Relaxed structures: Sb2SSeI2

A uniaxial stress strained Sb2SSeI2 along [010]. Positive strain is tensile. Indices refer to the conventional cell of the ordered crystal (Pmn21). The atoms and the rest of the lattice relaxed, so that the only stress is the imposed one.

Sb2SSeI2 (Pmn21), -2.4% uniaxial strain along [010], relaxed in PBE+D3(BJ) (VASP):
{"group": "Pmn2_1", "cell": {"a": 4.091, "b": 8.345, "c": 10.351}, "sites": [["I", "2a", 0, 0.2466, 0.1754], ["I", "2a", 0, 0.7294, 0.3261], ["S", "2a", 0, 0.4083, 0.5455], ["Sb", "2a", 0, 0.1249, 0.6266], ["Sb", "2a", 0, 0.6201, 0.8778], ["Se", "2a", 0, 0.9254, 0.9486]]}

Sb2SSeI2 (Pmn21), -1.2% uniaxial strain along [010], relaxed in PBE+D3(BJ) (VASP):
{"group": "Pmn2_1", "cell": {"a": 4.086, "b": 8.448, "c": 10.294}, "sites": [["I", "2a", 0, 0.2464, 0.1735], ["I", "2a", 0, 0.7286, 0.328], ["S", "2a", 0, 0.4067, 0.5459], ["Sb", "2a", 0, 0.127, 0.6277], ["Sb", "2a", 0, 0.6219, 0.8767], ["Se", "2a", 0, 0.9234, 0.9482]]}

Sb2SSeI2 (Pmn21), +1.2% uniaxial strain along [010], relaxed in PBE+D3(BJ) (VASP):
{"group": "Pmn2_1", "cell": {"a": 4.077, "b": 8.653, "c": 10.216}, "sites": [["I", "2a", 0, 0.2455, 0.1706], ["I", "2a", 0, 0.7263, 0.3305], ["S", "2a", 0, 0.4038, 0.5461], ["Sb", "2a", 0, 0.1316, 0.6299], ["Sb", "2a", 0, 0.626, 0.8748], ["Se", "2a", 0, 0.9198, 0.9482]]}

Sb2SSeI2 (Pmn21), +2.4% uniaxial strain along [010], relaxed in PBE+D3(BJ) (VASP):
{"group": "Pmn2_1", "cell": {"a": 4.074, "b": 8.756, "c": 10.185}, "sites": [["I", "2a", 0, 0.245, 0.1694], ["I", "2a", 0, 0.7252, 0.3316], ["S", "2a", 0, 0.4025, 0.546], ["Sb", "2a", 0, 0.134, 0.6309], ["Sb", "2a", 0, 0.6282, 0.8739], ["Se", "2a", 0, 0.9182, 0.9483]]}

Sb2SSeI2 (Pmn21), +2.4% uniaxial strain along [010], other dimensions held, relaxed in PBE+D3(BJ) (VASP):
{"group": "Pmn2_1", "cell": {"a": 4.079, "b": 8.756, "c": 10.251}, "sites": [["I", "2a", 0, 0.2442, 0.1706], ["I", "2a", 0, 0.7245, 0.3303], ["S", "2a", 0, 0.4027, 0.545], ["Sb", "2a", 0, 0.1348, 0.6306], ["Sb", "2a", 0, 0.6292, 0.8741], ["Se", "2a", 0, 0.9187, 0.9494]]}
